Relaxed structures: Ge

Films of Ge with (001) faces were cut to different thicknesses. Hydrogen caps every broken bond. The in-plane lattice was held at the bulk's, and all atoms relaxed.

The (001) surface of Ge (Fd-3m), 5.8 Å film, hydrogen-capped, relaxed in PBE (GPAW):
8
Lattice="4.0769 0 0 0 4.0769 0 0 0 19.1215" pbc="T T F"
H 2.038 0.81 6.504
H 2.038 3.267 6.504
Ge 2.038 2.038 7.454
Ge 0 2.038 8.848
Ge 0 0 10.274
Ge 2.038 0 11.667
H 2.038 1.228 12.617
H 2.038 2.849 12.617

The (001) surface of Ge (Fd-3m), 8.6 Å film, hydrogen-capped, relaxed in PBE (GPAW):
10
Lattice="4.0769 0 0 0 4.0769 0 0 0 22.0017" pbc="T T F"
H 2.038 0.809 6.507
H 2.038 3.268 6.507
Ge 2.038 2.038 7.457
Ge 0 2.038 8.856
Ge 0 0 10.286
Ge 2.038 0 11.715
Ge 2.038 2.038 13.146
Ge 0 2.038 14.544
H 0 0.809 15.494
H 0 3.268 15.494

The (001) surface of Ge (Fd-3m), 11.5 Å film, hydrogen-capped, relaxed in PBE (GPAW):
12
Lattice="4.0769 0 0 0 4.0769 0 0 0 24.8818" pbc="T T F"
H 2.038 0.809 6.508
H 2.038 3.268 6.508
Ge 2.038 2.038 7.458
Ge 0 2.038 8.857
Ge 0 0 10.29
Ge 2.038 0 11.723
Ge 2.038 2.038 13.159
Ge 0 2.038 14.592
Ge 0 0 16.024
Ge 2.038 0 17.424
H 2.038 1.23 18.374
H 2.038 2.847 18.374

The (001) surface of Ge (Fd-3m), 14.4 Å film, hydrogen-capped, relaxed in PBE (GPAW):
14
Lattice="4.0769 0 0 0 4.0769 0 0 0 27.7619" pbc="T T F"
H 2.038 0.809 6.508
H 2.038 3.268 6.508
Ge 2.038 2.038 7.458
Ge 0 2.038 8.858
Ge 0 0 10.291
Ge 2.038 0 11.725
Ge 2.038 2.038 13.162
Ge 0 2.038 14.6
Ge 0 0 16.037
Ge 2.038 0 17.471
Ge 2.038 2.038 18.904
Ge 0 2.038 20.304
H 0 0.809 21.254
H 0 3.268 21.254
